Relaxed structures: Pt4S3Se5

Biaxial strain was applied to Pt4S3Se5 in the (0001) plane. Positive strain is tensile. The atoms and the rest of the lattice relaxed, so that the only stress is the imposed one.

Pt4S3Se5 (P3m1), relaxed in r2SCAN+D3(BJ) (VASP):
{"group": "P3m1", "cell": {"a": 3.657, "c": 20.892}, "sites": [["Pt", "1b", "1/3", "2/3", 0.0029], ["Pt", "1b", "1/3", "2/3", 0.2476], ["Pt", "1b", "1/3", "2/3", 0.5105], ["Pt", "1b", "1/3", "2/3", 0.7733], ["S", "1a", 0, 0, 0.9471], ["S", "1c", "2/3", "1/3", 0.0588], ["S", "1c", "2/3", "1/3", 0.8302], ["Se", "1a", 0, 0, 0.1838], ["Se", "1a", 0, 0, 0.4465], ["Se", "1a", 0, 0, 0.7103], ["Se", "1c", "2/3", "1/3", 0.3116], ["Se", "1c", "2/3", "1/3", 0.5745]]}

Pt4S3Se5 (P3m1), relaxed in rev-vdW-DF2 (VASP):
{"group": "P3m1", "cell": {"a": 3.707, "c": 19.8}, "sites": [["Pt", "1b", "1/3", "2/3", 0.0039], ["Pt", "1b", "1/3", "2/3", 0.2491], ["Pt", "1b", "1/3", "2/3", 0.5101], ["Pt", "1b", "1/3", "2/3", 0.7715], ["S", "1a", 0, 0, 0.9451], ["S", "1c", "2/3", "1/3", 0.0625], ["S", "1c", "2/3", "1/3", 0.8313], ["Se", "1a", 0, 0, 0.1818], ["Se", "1a", 0, 0, 0.4426], ["Se", "1a", 0, 0, 0.7052], ["Se", "1c", "2/3", "1/3", 0.3165], ["Se", "1c", "2/3", "1/3", 0.5775]]}

Pt4S3Se5 (P3m1), -2.4% biaxial strain in the (0001) plane, relaxed in r2SCAN+D3(BJ) (VASP):
{"group": "P3m1", "cell": {"a": 3.569, "c": 21.992}, "sites": [["Pt", "1b", "1/3", "2/3", 0.0023], ["Pt", "1b", "1/3", "2/3", 0.2476], ["Pt", "1b", "1/3", "2/3", 0.5106], ["Pt", "1b", "1/3", "2/3", 0.774], ["S", "1a", 0, 0, 0.9472], ["S", "1c", "2/3", "1/3", 0.0575], ["S", "1c", "2/3", "1/3", 0.8299], ["Se", "1a", 0, 0, 0.1847], ["Se", "1a", 0, 0, 0.4475], ["Se", "1a", 0, 0, 0.7115], ["Se", "1c", "2/3", "1/3", 0.3108], ["Se", "1c", "2/3", "1/3", 0.5737]]}

Pt4S3Se5 (P3m1), -2.4% biaxial strain in the (0001) plane, relaxed in rev-vdW-DF2 (VASP):
{"group": "P3m1", "cell": {"a": 3.618, "c": 21.044}, "sites": [["Pt", "1b", "1/3", "2/3", 0.0026], ["Pt", "1b", "1/3", "2/3", 0.2464], ["Pt", "1b", "1/3", "2/3", 0.5103], ["Pt", "1b", "1/3", "2/3", 0.7752], ["S", "1a", 0, 0, 0.9452], ["S", "1c", "2/3", "1/3", 0.06], ["S", "1c", "2/3", "1/3", 0.8333], ["Se", "1a", 0, 0, 0.1808], ["Se", "1a", 0, 0, 0.4444], ["Se", "1a", 0, 0, 0.71], ["Se", "1c", "2/3", "1/3", 0.3125], ["Se", "1c", "2/3", "1/3", 0.5763]]}

Pt4S3Se5 (P3m1), -1.2% biaxial strain in the (0001) plane, relaxed in r2SCAN+D3(BJ) (VASP):
{"group": "P3m1", "cell": {"a": 3.613, "c": 21.446}, "sites": [["Pt", "1b", "1/3", "2/3", 0.0023], ["Pt", "1b", "1/3", "2/3", 0.2475], ["Pt", "1b", "1/3", "2/3", 0.5107], ["Pt", "1b", "1/3", "2/3", 0.7739], ["S", "1a", 0, 0, 0.9469], ["S", "1c", "2/3", "1/3", 0.0579], ["S", "1c", "2/3", "1/3", 0.8302], ["Se", "1a", 0, 0, 0.1842], ["Se", "1a", 0, 0, 0.4472], ["Se", "1a", 0, 0, 0.7112], ["Se", "1c", "2/3", "1/3", 0.3111], ["Se", "1c", "2/3", "1/3", 0.5742]]}

Pt4S3Se5 (P3m1), -1.2% biaxial strain in the (0001) plane, relaxed in rev-vdW-DF2 (VASP):
{"group": "P3m1", "cell": {"a": 3.662, "c": 20.356}, "sites": [["Pt", "1b", "1/3", "2/3", 0.0034], ["Pt", "1b", "1/3", "2/3", 0.2478], ["Pt", "1b", "1/3", "2/3", 0.5101], ["Pt", "1b", "1/3", "2/3", 0.7733], ["S", "1a", 0, 0, 0.9452], ["S", "1c", "2/3", "1/3", 0.0616], ["S", "1c", "2/3", "1/3", 0.8324], ["Se", "1a", 0, 0, 0.1811], ["Se", "1a", 0, 0, 0.4432], ["Se", "1a", 0, 0, 0.7074], ["Se", "1c", "2/3", "1/3", 0.3147], ["Se", "1c", "2/3", "1/3", 0.577]]}

Pt4S3Se5 (P3m1), +1.2% biaxial strain in the (0001) plane, relaxed in r2SCAN+D3(BJ) (VASP):
{"group": "P3m1", "cell": {"a": 3.701, "c": 20.322}, "sites": [["Pt", "1b", "1/3", "2/3", 0.0034], ["Pt", "1b", "1/3", "2/3", 0.2482], ["Pt", "1b", "1/3", "2/3", 0.5105], ["Pt", "1b", "1/3", "2/3", 0.7723], ["S", "1a", 0, 0, 0.947], ["S", "1c", "2/3", "1/3", 0.0597], ["S", "1c", "2/3", "1/3", 0.8298], ["Se", "1a", 0, 0, 0.1838], ["Se", "1a", 0, 0, 0.4459], ["Se", "1a", 0, 0, 0.7089], ["Se", "1c", "2/3", "1/3", 0.3127], ["Se", "1c", "2/3", "1/3", 0.575]]}

Pt4S3Se5 (P3m1), +1.2% biaxial strain in the (0001) plane, relaxed in rev-vdW-DF2 (VASP):
{"group": "P3m1", "cell": {"a": 3.751, "c": 19.379}, "sites": [["Pt", "1b", "1/3", "2/3", 0.0041], ["Pt", "1b", "1/3", "2/3", 0.2498], ["Pt", "1b", "1/3", "2/3", 0.5101], ["Pt", "1b", "1/3", "2/3", 0.7705], ["S", "1a", 0, 0, 0.9452], ["S", "1c", "2/3", "1/3", 0.0629], ["S", "1c", "2/3", "1/3", 0.8306], ["Se", "1a", 0, 0, 0.1823], ["Se", "1a", 0, 0, 0.4425], ["Se", "1a", 0, 0, 0.7042], ["Se", "1c", "2/3", "1/3", 0.3173], ["Se", "1c", "2/3", "1/3", 0.5778]]}

Pt4S3Se5 (P3m1), +2.4% biaxial strain in the (0001) plane, relaxed in r2SCAN+D3(BJ) (VASP):
{"group": "P3m1", "cell": {"a": 3.745, "c": 19.779}, "sites": [["Pt", "1b", "1/3", "2/3", 0.0038], ["Pt", "1b", "1/3", "2/3", 0.2493], ["Pt", "1b", "1/3", "2/3", 0.5103], ["Pt", "1b", "1/3", "2/3", 0.7709], ["S", "1a", 0, 0, 0.947], ["S", "1c", "2/3", "1/3", 0.0606], ["S", "1c", "2/3", "1/3", 0.8289], ["Se", "1a", 0, 0, 0.1843], ["Se", "1a", 0, 0, 0.4452], ["Se", "1a", 0, 0, 0.7071], ["Se", "1c", "2/3", "1/3", 0.3143], ["Se", "1c", "2/3", "1/3", 0.5754]]}

Pt4S3Se5 (P3m1), +2.4% biaxial strain in the (0001) plane, relaxed in rev-vdW-DF2 (VASP):
{"group": "P3m1", "cell": {"a": 3.796, "c": 19.017}, "sites": [["Pt", "1b", "1/3", "2/3", 0.0043], ["Pt", "1b", "1/3", "2/3", 0.2503], ["Pt", "1b", "1/3", "2/3", 0.5102], ["Pt", "1b", "1/3", "2/3", 0.7699], ["S", "1a", 0, 0, 0.9453], ["S", "1c", "2/3", "1/3", 0.0629], ["S", "1c", "2/3", "1/3", 0.83], ["Se", "1a", 0, 0, 0.1827], ["Se", "1a", 0, 0, 0.4425], ["Se", "1a", 0, 0, 0.7036], ["Se", "1c", "2/3", "1/3", 0.3177], ["Se", "1c", "2/3", "1/3", 0.5778]]}

Pt4S3Se5 (P3m1), +2.4% biaxial strain in the (0001) plane, other dimensions held, relaxed in r2SCAN+D3(BJ) (VASP):
{"group": "P3m1", "cell": {"a": 3.745, "c": 20.903}, "sites": [["Pt", "1b", "1/3", "2/3", 0.0031], ["Pt", "1b", "1/3", "2/3", 0.2476], ["Pt", "1b", "1/3", "2/3", 0.5103], ["Pt", "1b", "1/3", "2/3", 0.7732], ["S", "1a", 0, 0, 0.9491], ["S", "1c", "2/3", "1/3", 0.0571], ["S", "1c", "2/3", "1/3", 0.8283], ["Se", "1a", 0, 0, 0.1858], ["Se", "1a", 0, 0, 0.4484], ["Se", "1a", 0, 0, 0.7124], ["Se", "1c", "2/3", "1/3", 0.3095], ["Se", "1c", "2/3", "1/3", 0.5723]]}

Pt4S3Se5 (P3m1), +2.4% biaxial strain in the (0001) plane, other dimensions held, relaxed in rev-vdW-DF2 (VASP):
{"group": "P3m1", "cell": {"a": 3.796, "c": 19.801}, "sites": [["Pt", "1b", "1/3", "2/3", 0.0043], ["Pt", "1b", "1/3", "2/3", 0.2499], ["Pt", "1b", "1/3", "2/3", 0.5098], ["Pt", "1b", "1/3", "2/3", 0.7705], ["S", "1a", 0, 0, 0.9474], ["S", "1c", "2/3", "1/3", 0.061], ["S", "1c", "2/3", "1/3", 0.8286], ["Se", "1a", 0, 0, 0.1846], ["Se", "1a", 0, 0, 0.4444], ["Se", "1a", 0, 0, 0.7065], ["Se", "1c", "2/3", "1/3", 0.3151], ["Se", "1c", "2/3", "1/3", 0.5751]]}
